Relaxed structures: Ti2ZrCN2

Films of Ti2ZrCN2 with (110) faces were cut to different thicknesses. Each has the bulk's composition, and bare surfaces. Indices refer to the conventional cell of the ordered crystal (I4/mmm). The in-plane lattice was held at the bulk's, and all atoms relaxed.

The (110) surface of Ti2ZrCN2 (I4/mmm), 4.4 Å film, relaxed in r2SCAN (VASP):
12
Lattice="4.4536 0 0 -2.2268 6.529 0 0 0 15.2045" pbc="T T F"
Zr 0 0 6.474
C 2.227 0 6.461
N 0 2.251 6.532
N 2.227 4.278 6.532
Ti 2.227 2.194 6.651
Ti 0 4.335 6.651
Ti 0 2.194 8.553
Ti 2.227 4.335 8.553
C 0 0 8.743
Zr 2.227 0 8.731
N 2.227 2.251 8.672
N 0 4.278 8.672

The (110) surface of Ti2ZrCN2 (I4/mmm), 4.4 Å film, relaxed in PBEsol (VASP):
12
Lattice="4.416 0 0 -2.208 6.4863 0 0 0 15.2045" pbc="T T F"
Zr 0 0 6.483
C 2.208 0 6.469
N 0 2.234 6.533
N 2.208 4.252 6.533
Ti 2.208 2.182 6.659
Ti 0 4.304 6.659
Ti 0 2.182 8.546
Ti 2.208 4.304 8.546
C 0 0 8.735
Zr 2.208 0 8.722
N 2.208 2.234 8.671
N 0 4.252 8.671

The (110) surface of Ti2ZrCN2 (I4/mmm), 6.6 Å film, relaxed in r2SCAN (VASP):
18
Lattice="4.4536 0 0 -2.2268 6.529 0 0 0 17.409" pbc="T T F"
C 2.227 0 6.375
Zr 0 0 6.456
N 0 2.264 6.551
N 2.227 4.265 6.551
Ti 2.227 2.223 6.704
Ti 0 4.306 6.704
C 0 0 8.704
Zr 2.227 0 8.704
Ti 0 2.134 8.704
N 2.227 2.25 8.704
N 0 4.279 8.704
Ti 2.227 4.395 8.704
Ti 2.227 2.223 10.705
Ti 0 4.306 10.705
N 0 2.264 10.858
N 2.227 4.265 10.858
Zr 0 0 10.953
C 2.227 0 11.034

The (110) surface of Ti2ZrCN2 (I4/mmm), 6.6 Å film, relaxed in PBEsol (VASP):
18
Lattice="4.416 0 0 -2.208 6.4863 0 0 0 17.409" pbc="T T F"
C 2.208 0 6.395
Zr 0 0 6.475
N 0 2.245 6.56
N 2.208 4.241 6.56
Ti 2.208 2.212 6.719
Ti 0 4.275 6.719
C 0 0 8.704
Zr 2.208 0 8.704
Ti 0 2.124 8.704
N 2.208 2.236 8.704
N 0 4.251 8.704
Ti 2.208 4.362 8.704
Ti 2.208 2.212 10.69
Ti 0 4.275 10.69
N 0 2.245 10.849
N 2.208 4.241 10.849
Zr 0 0 10.934
C 2.208 0 11.014

The (110) surface of Ti2ZrCN2 (I4/mmm), 8.8 Å film, relaxed in r2SCAN (VASP):
24
Lattice="4.4536 0 0 -2.2268 6.529 0 0 0 19.6134" pbc="T T F"
Zr 0 0 6.434
C 2.227 0 6.372
N 0 2.264 6.578
N 2.227 4.265 6.578
Ti 2.227 2.23 6.722
Ti 0 4.299 6.722
C 0 0 8.612
Zr 2.227 0 8.712
N 2.227 2.255 8.691
N 0 4.274 8.691
Ti 0 2.138 8.769
Ti 2.227 4.391 8.769
Ti 2.227 2.138 10.845
Ti 0 4.391 10.845
Zr 0 0 10.901
N 0 2.255 10.923
N 2.227 4.274 10.923
C 2.227 0 11.001
Ti 0 2.23 12.891
Ti 2.227 4.299 12.891
N 2.227 2.264 13.036
N 0 4.265 13.036
C 0 0 13.241
Zr 2.227 0 13.179

The (110) surface of Ti2ZrCN2 (I4/mmm), 8.8 Å film, relaxed in PBEsol (VASP):
24
Lattice="4.416 0 0 -2.208 6.4863 0 0 0 19.6134" pbc="T T F"
C 2.208 0 6.401
Zr 0 0 6.46
N 0 2.245 6.599
N 2.208 4.241 6.599
Ti 2.208 2.218 6.748
Ti 0 4.268 6.748
C 0 0 8.624
Zr 2.208 0 8.721
N 2.208 2.238 8.707
N 0 4.248 8.707
Ti 0 2.131 8.778
Ti 2.208 4.355 8.778
Ti 2.208 2.131 10.835
Ti 0 4.355 10.835
Zr 0 0 10.893
N 0 2.238 10.907
N 2.208 4.248 10.907
C 2.208 0 10.989
Ti 0 2.218 12.865
Ti 2.208 4.268 12.865
N 2.208 2.245 13.015
N 0 4.241 13.015
C 0 0 13.212
Zr 2.208 0 13.153
